Relaxed structures: CdZnS2

One point defect at a time was put into CdZnS2: Zn-on-S antisite (site 5 of 6); Cd vacancy (site 3 of 3). The perfect cell has 24 atoms. Its lattice was held, and the atoms relaxed.

CdZnS2 (Pm), relaxed in PBE (GPAW):
{"group": "Pm", "cell": {"a": 6.951, "b": 4.001, "c": 9.883, "beta": 90.11}, "sites": [["Cd", "1a", 0.0019, 0, 0.0063], ["Cd", "1a", 0.6616, 0, 0.6656], ["Cd", "1b", 0.1725, 0.5, 0.6541], ["S", "1a", 0.002, 0, 0.7503], ["S", "1a", 0.3499, 0, 0.0874], ["S", "1a", 0.6644, 0, 0.4071], ["S", "1b", 0.1676, 0.5, 0.3959], ["S", "1b", 0.4977, 0.5, 0.7702], ["S", "1b", 0.8165, 0.5, 0.0952], ["Zn", "1a", 0.3367, 0, 0.3256], ["Zn", "1b", 0.5001, 0.5, 0.0093], ["Zn", "1b", 0.829, 0.5, 0.3329]]}

A neutral Zn-on-S antisite (site 5 of 6) in CdZnS2 (Pm), 24-atom cell, relaxed in PBE (GPAW):
24
Lattice="0 -8.001 0 6.951 -4.0005 -0.0067 -0.0094 4.0005 9.883" pbc="T T T"
S 3.402 -6.001 2.281
S 3.495 -2 2.256
S 6.923 -7.997 2.47
S 6.923 -4.005 2.47
Cd 5.672 -6.001 3.306
Cd 2.335 -3.965 3.319
Cd 2.335 -0.036 3.319
Cd 5.741 -2 3.415
S 2.331 -4.008 5.862
S 2.331 0.007 5.862
Zn 5.833 -6.001 6.023
S 5.81 -2 5.957
Zn 1.201 -6.001 6.624
Zn 4.553 -3.89 6.633
Zn 1.311 -2 6.601
Zn 4.553 -0.11 6.633
S 4.519 -3.996 9.003
S 1.29 -2 8.954
S 4.519 -0.004 9.003
S 1.272 2 8.96
Cd 6.935 -7.994 9.811
Zn 3.476 -6.001 9.774
Cd 6.935 -4.007 9.811
Zn 3.477 -2 9.806

A neutral Cd vacancy (site 3 of 3) in CdZnS2 (Pm), 24-atom cell, spin-polarized, relaxed in PBE (GPAW):
23
Lattice="0 -8.001 0 6.951 -4.0005 -0.0067 -0.0094 4.0005 9.883" pbc="T T T"
Cd 0.017 0 0.051
S 3.423 -6.097 2.292
S 3.423 -1.904 2.292
S 6.925 -8.001 2.453
S 0.154 0 2.558
Cd 2.384 -4.001 3.239
Cd 5.716 -5.953 3.348
Cd 5.716 -2.048 3.348
S 2.316 -4.001 5.825
S 5.771 -6.005 5.936
S 5.771 -1.996 5.936
S 2.311 0 5.91
Zn 1.183 -6.018 6.559
Zn 4.595 -4.001 6.634
Zn 1.183 -1.983 6.559
Zn 4.569 0 6.637
S 1.275 -2.013 8.938
S 1.275 2.013 8.938
S 4.509 -4.001 9.003
S 4.539 0 9.038
Zn 3.471 -6.004 9.845
Cd 6.935 -4.001 9.797
Zn 3.471 -1.997 9.845
